Relaxed structures: BaSn2O3

One point defect at a time was put into BaSn2O3: Sn vacancy; Ba vacancy; Sn interstitial. The perfect cell has 24 atoms. Its lattice was held, and the atoms relaxed.

BaSn2O3 (Pnna), relaxed in r2SCAN:
{"group": "Pnna", "cell": {"a": 11.059, "b": 8.105, "c": 5.609}, "sites": [["Ba", "4d", 0.2362, 0.25, 0.25], ["O", "4d", 0.1259, 0.25, 0.75], ["O", "8e", 0.1045, 0.522, 0.1218], ["Sn", "8e", 0.0738, 0.0062, 0.744]]}

BaSn2O3 (Pnna), relaxed in PBEsol:
{"group": "Pnna", "cell": {"a": 10.994, "b": 8.01, "c": 5.543}, "sites": [["Ba", "4d", 0.2349, 0.25, 0.25], ["O", "4d", 0.1338, 0.25, 0.75], ["O", "8e", 0.1051, 0.5247, 0.1254], ["Sn", "8e", 0.0754, 0.0041, 0.7464]]}

BaSn2O3 (Pnna), relaxed in r2SCAN+D3(BJ):
{"group": "Pnna", "cell": {"a": 11.008, "b": 8.049, "c": 5.576}, "sites": [["Ba", "4d", 0.2356, 0.25, 0.25], ["O", "4d", 0.1277, 0.25, 0.75], ["O", "8e", 0.1044, 0.5229, 0.1222], ["Sn", "8e", 0.0743, 0.005, 0.7453]]}

A neutral Sn vacancy in BaSn2O3 (Pnna), 24-atom cell, spin-polarized, relaxed in r2SCAN:
23
Lattice="0 0 -5.6092 0 -8.1046 0 -11.0585 0 0" pbc="T T T"
O -1.433 -4.103 -5.151
O -4.487 -4.322 -4.705
O -8.362 -0.657 -4.604
Ba -2.753 -2.186 -4.263
Ba -2.599 -6.16 -4.242
Sn -10.104 -7.568 -4.112
O -7.075 -6.114 -4.082
Sn -6.495 -8.045 -4.044
Sn -6.426 -4.135 -4.035
O -0.945 -0.328 -3.663
O -4.509 -8.098 -3.356
O -9.891 -7.891 -2.09
O -6.798 -0.299 -2.063
O -1.49 -6.25 -1.684
Sn -0.841 -0.078 -1.593
O -9.932 -4.302 -1.391
Sn -0.859 -4.269 -1.445
Ba -8.6 -2.094 -1.3
Sn -4.875 -0.224 -1.327
Ba -8.214 -6.067 -1.162
Sn -4.817 -4.081 -1.155
O -4.194 -2.127 -1.167
O -6.779 -3.838 -0.451

A neutral Sn vacancy in BaSn2O3 (Pnna), 24-atom cell, spin-polarized, relaxed in PBEsol:
23
Lattice="0 0 -5.5433 0 -8.0099 0 -10.9936 0 0" pbc="T T T"
O -1.382 -4.038 -4.986
O -4.442 -4.302 -4.666
O -8.325 -0.736 -4.552
Ba -2.57 -6.094 -4.171
Ba -2.765 -2.162 -4.178
Sn -10.062 -7.523 -4.107
O -7.12 -6.037 -4.05
Sn -6.468 -7.96 -4.018
Sn -6.388 -4.075 -4.007
O -0.985 -0.337 -3.603
O -4.469 -7.977 -3.354
O -9.828 -7.793 -2.069
O -6.748 -0.276 -2.02
O -1.551 -6.173 -1.593
Sn -0.839 -0.088 -1.528
O -9.869 -4.24 -1.384
Sn -0.866 -4.195 -1.372
Ba -8.538 -2.062 -1.331
Sn -4.804 -0.183 -1.313
Ba -8.171 -5.989 -1.174
Sn -4.757 -4.038 -1.187
O -4.079 -2.089 -1.18
O -6.732 -3.78 -0.499

A neutral Sn vacancy in BaSn2O3 (Pnna), 24-atom cell, spin-polarized, relaxed in r2SCAN+D3(BJ):
23
Lattice="0 0 -5.5756 0 -8.0491 0 -11.0081 0 0" pbc="T T T"
O -1.403 -4.065 -5.106
O -4.465 -4.298 -4.677
O -8.332 -0.665 -4.569
Ba -2.583 -6.128 -4.231
Ba -2.747 -2.173 -4.216
Sn -10.059 -7.504 -4.09
O -7.052 -6.067 -4.052
Sn -6.462 -7.996 -4.025
Sn -6.399 -4.092 -4.005
O -0.94 -0.333 -3.638
O -4.479 -8.029 -3.334
O -9.85 -7.827 -2.068
O -6.762 -0.298 -2.044
O -1.512 -6.216 -1.648
Sn -0.843 -0.092 -1.57
O -9.892 -4.282 -1.416
Sn -0.866 -4.236 -1.441
Ba -8.574 -2.079 -1.311
Sn -4.841 -0.217 -1.31
Ba -8.165 -6.024 -1.16
Sn -4.792 -4.063 -1.158
O -4.15 -2.118 -1.183
O -6.747 -3.795 -0.451

A neutral Ba vacancy in BaSn2O3 (Pnna), 24-atom cell, relaxed in r2SCAN:
23
Lattice="0 0 -5.6092 0 -8.1046 0 -11.0585 0 0" pbc="T T T"
O -4.329 -4.258 -5.01
O -1.198 -3.849 -4.822
Sn -6.328 -4.11 -4.354
Sn -10.311 -0.152 -4.367
O -6.945 -6.078 -4.207
Ba -2.653 -6.078 -4.207
O -9.723 -2.026 -4.207
Ba -3.02 -2.026 -4.207
Sn -6.328 -8.047 -4.06
Sn -10.311 -3.901 -4.047
O -1.198 -0.203 -3.592
O -4.329 -7.899 -3.403
O -9.977 -7.48 -2.511
O -6.61 -0.052 -2.045
Sn -0.667 -7.949 -1.597
Ba -8.082 -6.078 -1.402
O -1.523 -6.078 -1.402
Sn -4.703 -3.98 -1.433
O -4.052 -2.026 -1.402
Sn -4.703 -0.073 -1.371
Sn -0.667 -4.208 -1.208
O -6.61 -4 -0.76
O -9.977 -4.677 -0.294

A neutral Ba vacancy in BaSn2O3 (Pnna), 24-atom cell, relaxed in PBEsol:
23
Lattice="0 0 -5.5433 0 -8.0099 0 -10.9936 0 0" pbc="T T T"
O -4.302 -4.231 -4.938
O -1.191 -3.775 -4.712
Sn -10.229 -0.151 -4.369
Sn -6.314 -4.041 -4.298
O -6.98 -6.007 -4.157
Ba -2.627 -6.007 -4.157
O -9.553 -2.002 -4.157
Ba -3.031 -2.002 -4.157
Sn -6.314 -7.974 -4.017
Sn -10.229 -3.854 -3.946
O -1.191 -0.23 -3.603
O -4.302 -7.784 -3.377
O -9.934 -7.292 -2.541
O -6.583 -0.071 -1.989
Sn -0.661 -7.856 -1.602
Ba -8.025 -6.007 -1.386
O -1.587 -6.007 -1.386
Sn -4.661 -3.953 -1.434
O -3.96 -2.002 -1.386
Sn -4.661 -0.052 -1.338
Sn -0.661 -4.159 -1.17
O -6.583 -3.934 -0.783
O -9.934 -4.723 -0.231

A neutral Ba vacancy in BaSn2O3 (Pnna), 24-atom cell, relaxed in r2SCAN+D3(BJ):
23
Lattice="0 0 -5.5756 0 -8.0491 0 -11.0081 0 0" pbc="T T T"
O -4.322 -4.233 -4.975
O -1.181 -3.815 -4.778
Sn -10.244 -0.147 -4.359
Sn -6.319 -4.064 -4.318
O -6.934 -6.037 -4.182
Ba -2.64 -6.037 -4.182
O -9.635 -2.012 -4.182
Ba -3.011 -2.012 -4.182
Sn -6.319 -8.01 -4.045
Sn -10.244 -3.877 -4.005
O -1.181 -0.21 -3.586
O -4.322 -7.84 -3.388
O -9.925 -7.413 -2.507
O -6.598 -0.087 -2.034
Sn -0.657 -7.904 -1.591
Ba -8.035 -6.037 -1.394
O -1.523 -6.037 -1.394
Sn -4.694 -3.957 -1.428
O -4.017 -2.012 -1.394
Sn -4.694 -0.068 -1.359
Sn -0.657 -4.17 -1.197
O -6.598 -3.938 -0.754
O -9.925 -4.66 -0.281

A neutral Sn interstitial in BaSn2O3 (Pnna), 24-atom cell, relaxed in r2SCAN:
25
Lattice="0 0 -5.6092 0 -8.1046 0 -11.0585 0 0" pbc="T T T"
O -6.346 -6.63 -5.424
O -4.222 -4.483 -4.964
O -1.153 -3.875 -4.759
Sn -6.22 -4.757 -4.493
Ba -2.999 -2.008 -4.438
Sn -6.391 -0.349 -4.304
Ba -2.337 -6.211 -4.229
Sn -10.265 -4.052 -4.024
Sn -10.223 -0.189 -4.002
O -9.636 -2.128 -3.896
O -4.448 -8.021 -3.588
O -1.17 -0.283 -3.364
O -6.884 -7.78 -2.385
O -9.958 -8.084 -1.976
Sn -5.558 -2.788 -2
Sn -5.028 -7.462 -1.628
Ba -8.493 -6.019 -1.376
Sn -3.746 -4.841 -1.358
Sn -0.84 -0.076 -1.312
Sn -0.769 -4.106 -1.221
Ba -8.602 -1.945 -1.058
O -0.783 -6.173 -1.036
O -4.666 -1.195 -0.804
O -6.788 -3.752 -0.609
O -9.874 -4.07 -0.444

A neutral Sn interstitial in BaSn2O3 (Pnna), 24-atom cell, relaxed in PBEsol:
25
Lattice="0 0 -5.5433 0 -8.0099 0 -10.9936 0 0" pbc="T T T"
O -6.332 -6.528 -5.345
O -4.2 -4.396 -4.852
O -1.145 -3.836 -4.708
Sn -6.206 -4.666 -4.387
Ba -2.959 -2 -4.362
Sn -6.337 -0.389 -4.277
Ba -2.345 -6.141 -4.126
Sn -10.18 -4.047 -3.991
Sn -10.138 -0.174 -4.01
O -9.516 -2.122 -3.803
O -4.387 -7.924 -3.553
O -1.149 -0.312 -3.366
O -6.831 -7.763 -2.328
O -9.869 -7.855 -1.988
Sn -5.548 -2.697 -1.978
Sn -4.969 -7.355 -1.599
Ba -8.307 -5.885 -1.45
Sn -3.747 -4.73 -1.327
Sn -0.799 -0.165 -1.3
Sn -0.792 -4.111 -1.239
Ba -8.595 -1.897 -1.093
O -1.066 -6.192 -0.974
O -4.568 -1.177 -0.763
O -6.788 -3.651 -0.572
O -9.819 -4.078 -0.494

A neutral Sn interstitial in BaSn2O3 (Pnna), 24-atom cell, relaxed in r2SCAN+D3(BJ):
25
Lattice="0 0 -5.5756 0 -8.0491 0 -11.0081 0 0" pbc="T T T"
O -6.31 -6.591 -5.397
O -4.209 -4.452 -4.91
O -1.144 -3.85 -4.726
Sn -6.203 -4.729 -4.446
Ba -2.98 -2.003 -4.397
Sn -6.359 -0.371 -4.285
Ba -2.323 -6.173 -4.188
Sn -10.208 -4.032 -3.996
Sn -10.171 -0.178 -3.992
O -9.569 -2.111 -3.873
O -4.422 -7.962 -3.567
O -1.162 -0.303 -3.351
O -6.854 -7.741 -2.371
O -9.912 -8.01 -1.971
Sn -5.537 -2.762 -1.987
Sn -5.005 -7.397 -1.615
Ba -8.441 -5.965 -1.383
Sn -3.73 -4.794 -1.338
Sn -0.839 -0.09 -1.302
Sn -0.773 -4.06 -1.223
O -0.825 -6.129 -1.064
Ba -8.566 -1.925 -1.069
O -4.636 -1.181 -0.791
O -6.762 -3.723 -0.594
O -9.831 -4.049 -0.446
